Relaxed structures: Fe5Si

Biaxial strain was applied to Fe5Si in the (0001) plane. Positive strain is tensile. The atoms and the rest of the lattice relaxed, so that the only stress is the imposed one.

Fe5Si (P-62m), spin-polarized, relaxed in BLYP (Quantum ESPRESSO) (doubtful):
{"group": "P-62m", "cell": {"a": 4.387, "c": 4.361}, "sites": [["Fe", "2c", "1/3", "2/3", 0], ["Fe", "3g", 0, 0.3332, 0.5], ["Si", "1a", 0, 0, 0]]}

Fe5Si (P-62m), spin-polarized, relaxed in r2SCAN (VASP) (doubtful):
{"group": "P-62m", "cell": {"a": 4.343, "c": 4.306}, "sites": [["Fe", "2c", "1/3", "2/3", 0], ["Fe", "3g", 0, 0.3335, 0.5], ["Si", "1a", 0, 0, 0]]}

Fe5Si (P-62m), spin-polarized, relaxed in OFR2 (VASP):
{"group": "P-62m", "cell": {"a": 4.222, "c": 3.987}, "sites": [["Fe", "2c", "1/3", "2/3", 0], ["Fe", "3g", 0, 0.3305, 0.5], ["Si", "1a", 0, 0, 0]]}

Fe5Si (P-62m), -0.5% biaxial strain in the (0001) plane, spin-polarized, relaxed in PBEsol (VASP):
{"group": "P-62m", "cell": {"a": 4.202, "c": 3.98}, "sites": [["Fe", "2c", "1/3", "2/3", 0], ["Fe", "3g", 0, 0.3316, 0.5], ["Si", "1a", 0, 0, 0]]}

Fe5Si (P-62m), -0.5% biaxial strain in the (0001) plane, spin-polarized, relaxed in BLYP (Quantum ESPRESSO) (doubtful):
{"group": "P-62m", "cell": {"a": 4.365, "c": 4.378}, "sites": [["Fe", "2c", "1/3", "2/3", 0], ["Fe", "3g", 0, 0.3334, 0.5], ["Si", "1a", 0, 0, 0]]}

Fe5Si (P-62m), -0.5% biaxial strain in the (0001) plane, spin-polarized, relaxed in r2SCAN (VASP) (doubtful):
{"group": "P-62m", "cell": {"a": 4.322, "c": 4.318}, "sites": [["Fe", "2c", "1/3", "2/3", 0], ["Fe", "3g", 0, 0.3334, 0.5], ["Si", "1a", 0, 0, 0]]}

Fe5Si (P-62m), -0.5% biaxial strain in the (0001) plane, spin-polarized, relaxed in OFR2 (VASP):
{"group": "P-62m", "cell": {"a": 4.201, "c": 4.0}, "sites": [["Fe", "2c", "1/3", "2/3", 0], ["Fe", "3g", 0, 0.3304, 0.5], ["Si", "1a", 0, 0, 0]]}

Fe5Si (P-62m), +0.5% biaxial strain in the (0001) plane, spin-polarized, relaxed in PBEsol (VASP):
{"group": "P-62m", "cell": {"a": 4.244, "c": 3.953}, "sites": [["Fe", "2c", "1/3", "2/3", 0], ["Fe", "3g", 0, 0.3315, 0.5], ["Si", "1a", 0, 0, 0]]}

Fe5Si (P-62m), +0.5% biaxial strain in the (0001) plane, spin-polarized, relaxed in BLYP (Quantum ESPRESSO) (doubtful):
{"group": "P-62m", "cell": {"a": 4.409, "c": 4.341}, "sites": [["Fe", "2c", "1/3", "2/3", 0], ["Fe", "3g", 0, 0.333, 0.5], ["Si", "1a", 0, 0, 0]]}

Fe5Si (P-62m), +0.5% biaxial strain in the (0001) plane, spin-polarized, relaxed in r2SCAN (VASP) (doubtful):
{"group": "P-62m", "cell": {"a": 4.365, "c": 4.291}, "sites": [["Fe", "2c", "1/3", "2/3", 0], ["Fe", "3g", 0, 0.3336, 0.5], ["Si", "1a", 0, 0, 0]]}

Fe5Si (P-62m), +0.5% biaxial strain in the (0001) plane, spin-polarized, relaxed in OFR2 (VASP):
{"group": "P-62m", "cell": {"a": 4.243, "c": 3.975}, "sites": [["Fe", "2c", "1/3", "2/3", 0], ["Fe", "3g", 0, 0.3306, 0.5], ["Si", "1a", 0, 0, 0]]}

Fe5Si (P-62m), +1% biaxial strain in the (0001) plane, spin-polarized, relaxed in PBEsol (VASP):
{"group": "P-62m", "cell": {"a": 4.266, "c": 3.939}, "sites": [["Fe", "2c", "1/3", "2/3", 0], ["Fe", "3g", 0, 0.3315, 0.5], ["Si", "1a", 0, 0, 0]]}

Fe5Si (P-62m), +1% biaxial strain in the (0001) plane, spin-polarized, relaxed in BLYP (Quantum ESPRESSO) (doubtful):
{"group": "P-62m", "cell": {"a": 4.43, "c": 4.32}, "sites": [["Fe", "2c", "1/3", "2/3", 0], ["Fe", "3g", 0, 0.3328, 0.5], ["Si", "1a", 0, 0, 0]]}

Fe5Si (P-62m), +1% biaxial strain in the (0001) plane, spin-polarized, relaxed in r2SCAN (VASP) (doubtful):
{"group": "P-62m", "cell": {"a": 4.387, "c": 4.276}, "sites": [["Fe", "2c", "1/3", "2/3", 0], ["Fe", "3g", 0, 0.3337, 0.5], ["Si", "1a", 0, 0, 0]]}

Fe5Si (P-62m), +1% biaxial strain in the (0001) plane, spin-polarized, relaxed in OFR2 (VASP):
{"group": "P-62m", "cell": {"a": 4.264, "c": 3.963}, "sites": [["Fe", "2c", "1/3", "2/3", 0], ["Fe", "3g", 0, 0.3308, 0.5], ["Si", "1a", 0, 0, 0]]}

Fe5Si (P-62m), +1% biaxial strain in the (0001) plane, other dimensions held, spin-polarized, relaxed in PBEsol (VASP):
{"group": "P-62m", "cell": {"a": 4.266, "c": 3.966}, "sites": [["Fe", "2c", "1/3", "2/3", 0], ["Fe", "3g", 0, 0.3315, 0.5], ["Si", "1a", 0, 0, 0]]}

Fe5Si (P-62m), +1% biaxial strain in the (0001) plane, other dimensions held, spin-polarized, relaxed in BLYP (Quantum ESPRESSO) (doubtful):
{"group": "P-62m", "cell": {"a": 4.43, "c": 4.361}, "sites": [["Fe", "2c", "1/3", "2/3", 0], ["Fe", "3g", 0, 0.3332, 0.5], ["Si", "1a", 0, 0, 0]]}

Fe5Si (P-62m), +1% biaxial strain in the (0001) plane, other dimensions held, spin-polarized, relaxed in r2SCAN (VASP) (doubtful):
{"group": "P-62m", "cell": {"a": 4.387, "c": 4.306}, "sites": [["Fe", "2c", "1/3", "2/3", 0], ["Fe", "3g", 0, 0.3336, 0.5], ["Si", "1a", 0, 0, 0]]}

Fe5Si (P-62m), +1% biaxial strain in the (0001) plane, other dimensions held, spin-polarized, relaxed in OFR2 (VASP) (doubtful):
{"group": "P-62m", "cell": {"a": 4.264, "c": 3.987}, "sites": [["Fe", "2c", "1/3", "2/3", 0], ["Fe", "3g", 0, 0.3337, 0.5], ["Si", "1a", 0, 0, 0]]}
